Computed properties of BaAg2MnO4 (I222)

This crystal was modelled from BaAg2MnS4 (I222) by replacing S by O.

Method
Structure relaxed by PBEsol in the program VASP. Also run on that structure: MS1 (VASP). Relaxed separately: r2SCAN (VASP).

Computing times, on virtual CPUs of a shared Intel Xeon server
Method | k-points | One run
PBEsol (VASP) | 8×8×8 | not given
r2SCAN (VASP) | 8×8×8 | not given
MS1 (VASP) | 8×8×8 | not given
PBEsol+DMFT (w2dynamics) | 8×8×8 | 7.5 min on 8 CPUs
One run is the wall time to compute the 8-atom cell from scratch, at fixed geometry with those k-points, plus any analysis of its bands, orbitals and charges, which differs between methods. DMFT's k-points and times are for primitive cells, which can have fewer atoms, and one run covers its bands and all the iterations of its loop.

The formation energy's elemental references include antiferromagnetic fcc Mn. MS1 is a meta-GGA “made simple”, with one fitted parameter. MS1 typically makes a semiconductor's gap 0.6 eV too narrow. The spins were started parallel, and another order may lie lower.

Structure
The crystal is orthorhombic, I222 (No. 23), with a = 5.455 Å, b = 6.102 Å, c = 7.022 Å. Its sites are O 8k (0.165, 0.307, 0.144); Mn 2d (0, 1/2, 0); Ag 4i (0, 0, 0.296); Ba 2b (1/2, 0, 0).

Properties
Property | Method and value
Band gap (eV) | PBEsol gives 0.03, r2SCAN gives 0.45, MS1 gives 0.61
Formation energy (eV/atom) | PBEsol gives −1.328, r2SCAN gives −1.498
Spin moment per atom (μB) | PBEsol gives 0.37, r2SCAN gives 0.38, MS1 gives 0.37
Volume per atom (Å³) | PBEsol gives 14.61, r2SCAN gives 15.10

The PBEsol gap is so narrow that the bands may be crossed or inverted. Dynamical mean-field theory (PBEsol+DMFT in w2dynamics; U = 6.8 eV and J = 0.76 eV on Mn d; a static U of 8 eV on O p) describes the paramagnet at 600 K. Such results depend on U and J, and a gap is typically 0.6 eV off. The paramagnet is an insulator, whose states are 42% Mn d just below the gap and 58% just above. It has a gap of about 0.4 eV and unscreened d moments of up to 2.9 μB.